Relaxed structures: WReO6

The amount of Cl in WReO6 was varied, by putting it in place of one O atom (next to 2 W) in cells of 32, 16 and 8 atoms. In each cell the atoms and the lattice relaxed.

Cl substituting for O (next to 2 W) in WReO6 (P4/mmm), 4.17% Cl, relaxed in PBEsol (VASP):
32
Lattice="-5.3595 5.2884 -0.0002 -5.3595 -5.2884 0.0002 5.3595 -0.0003 7.6799" pbc="T T T"
O -4.021 -3.956 0.136
W -5.36 -0.014 0.074
O -1.339 1.332 0.136
O -6.699 1.35 0.181
O -4.02 1.35 0.181
O -2.636 -2.405 1.914
Cl 0 -0.912 1.913
O -5.36 -0.246 1.916
O -2.723 2.883 1.914
O -6.7 1.346 3.644
O -4.019 1.346 3.644
O -4.021 -3.96 3.691
O -1.339 1.328 3.69
Re -2.642 -2.622 3.837
W -5.36 -0.018 3.762
Re -2.718 2.667 3.837
O -4.01 -1.321 3.966
O -1.349 3.968 3.966
W 0 0.084 4.072
O -1.364 -1.302 4.158
O 1.364 -1.302 4.158
O -5.36 0.327 5.654
O -2.679 -2.873 5.753
O -2.681 2.416 5.753
O 0 0.325 5.856
O -3.996 -1.298 7.345
O -1.364 3.991 7.345
W -5.36 0.088 7.44
O -1.35 -1.317 7.541
O 1.35 -1.317 7.541
Re -2.717 -2.619 7.653
Re -2.642 2.67 7.653

Cl substituting for O (next to 2 W) in WReO6 (P4/mmm), 8.33% Cl, relaxed in PBEsol (VASP):
16
Lattice="5.3349 0.0003 3.8594 -0.0004 5.2567 3.8602 -0.0003 -5.2561 3.8594" pbc="T T T"
O 1.323 -1.322 3.633
Re 2.656 2.588 3.873
O 3.986 -1.32 4.11
O 1.323 3.934 4.11
O 1.359 1.267 4.227
O 2.339 -2.637 5.802
Cl 5.321 1.02 5.801
O 2.973 2.62 5.801
O 3.954 -3.987 7.375
O 1.359 1.268 7.376
O 3.986 -1.32 7.494
Re 2.655 2.59 7.732
W 5.323 -0.061 7.88
O 3.954 1.27 8.088
O 5.324 -0.525 9.661
W 5.323 -0.062 11.442

Cl substituting for O (next to 2 W) in WReO6 (P4/mmm), 16.7% Cl, relaxed in PBEsol (VASP):
8
Lattice="0 0 4.697 5.2958 0 0.0001 0 5.2956 0" pbc="T T T"
W 0.022 5.282 0.105
Cl 0.026 5.282 2.387
O 2.67 2.634 2.588
Re 2.67 2.634 4.332
O 1.362 1.326 4.663
O 3.978 1.326 4.663
O 1.362 3.941 4.663
O 3.978 3.942 4.663
